Computed properties of InGaSe2 (P-1)

This crystal was derived from InAlSe2 (P-1) by replacing Al by Ga.

PBEsol: plane-wave DFT (our DFT code), gave the structure
HSE06: hybrid DFT (VASP), relaxed for itself
SevenNet-0: machine-learned potential, relaxed for itself
r2SCAN: meta-GGA DFT (our DFT code), relaxed for itself

Computing times, on virtual CPUs of a shared AMD EPYC server
Method | k-points | One run
PBEsol (our DFT code) | 6×6×5 | 92 s on 1 CPU
r2SCAN (our DFT code) | 6×6×5 | 77 s on 1 CPU
r2SCAN0 (our DFT code) | 3×3×3 | 78 s on 2 CPUs
HSE06 (VASP) | 3×3×3 | not given
SevenNet-0 | n/a | under 1 s on 1 CPU
One run is the wall time to compute the 8-atom cell from scratch, at fixed geometry with those k-points, plus any analysis of its bands, orbitals and charges, which differs between methods. Semilocal runs correct the energies, forces and stresses of r2SCAN0 (our DFT code) and HSE06 (VASP) for a coarse k-mesh, and a single run's time leaves them out.

The HSE06 k-mesh is coarse, which can put its gap about 0.05 eV off.

data_InGaSe2
_symmetry_space_group_name_H-M 'P-1'
_symmetry_Int_Tables_number 2
_cell_length_a 6.2
_cell_length_b 6.268
_cell_length_c 6.812
_cell_angle_alpha 103.68
_cell_angle_beta 103.12
_cell_angle_gamma 119.1
loop_
_atom_site_label
_atom_site_fract_x
_atom_site_fract_y
_atom_site_fract_z
Ga1 0.2544 0.5173 0.0005
Se1 0.1516 0.6507 0.3108
Se2 0.3176 0.159 0.9964
In1 0.2172 0.197 0.4116

In has 3 Se at 3.01 to 3.13 Å; Ga has 4 Se at 2.42 to 2.46 Å.

At 0 K, PBEsol finds no imaginary vibration at the zone centre.

Property | PBEsol | HSE06 | SevenNet-0 | r2SCAN
Band gap (eV) | 0.12 | 1.07 | n/a | 0.70
Formation energy (eV/atom) | −0.455 | −0.576 | −0.504 | −0.584
Volume per atom (Å³) | 25.71 | 28.61 | 29.20 | 27.83
Mean static permittivity | n/a | n/a | n/a | 24.9
Bulk modulus (GPa) | 22 | n/a | 14 | 18
Harmonic-mean electron mass (m_e) | n/a | 0.275 | n/a | 0.243
Harmonic-mean hole mass (m_e) | n/a | 0.36 | n/a | 0.36
Long-wavelength refractive index | n/a | n/a | n/a | 3.04
Shear modulus (GPa) | 10 | n/a | 7 | 11
Debye temperature from elasticity (K) | 150 | n/a | 132 | 160

A sample of this composition has been made, with a cell that fits I4/mcm (quoted by Mobarak et al., 1997).